Nb6GaPb (Pm-3)

This crystal was derived from V6GaPb (Pm-3; itself made from V3Ga by substitution) by replacing V by Ta, then replacing Ta by Nb.

PBE: plane-wave DFT (GPAW), gave the structure
MACE-MPA-0: machine-learned potential, relaxed for itself

Computing times, on virtual CPUs of a shared server
Method | k-points | One run
PBE (GPAW) | 7×7×7 | 81 s on 2 CPUs
MACE-MPA-0 | n/a | under 1 s on 1 CPU
One run is the wall time to compute the 8-atom cell from scratch, at fixed geometry with those k-points, plus any analysis of its bands, orbitals and charges, which differs between methods.

The density of states is a broadened average over interpolated bands, and can be 20% or more from the value at the Fermi level itself.

The crystal is cubic, Pm-3 (No. 200), with a = 5.272 Å. Its sites are Nb 6f (0, 1/2, 0.240); Ga 1a (0, 0, 0); Pb 1b (1/2, 1/2, 1/2).

Property | Method and value
Formation energy (eV/atom) | PBE gives −0.030, MACE-MPA-0 gives −0.051
Volume per atom (Å³) | PBE gives 18.31, MACE-MPA-0 gives 18.45
Bulk modulus (GPa) | MACE-MPA-0 gives 129
Density of states at E_F (states/eV per atom) | PBE gives 1.51

It has no band gap in PBE, and the states at the Fermi level are mainly Nb d.

At 0 K, MACE-MPA-0 finds no imaginary vibration in a supercell of 64 atoms.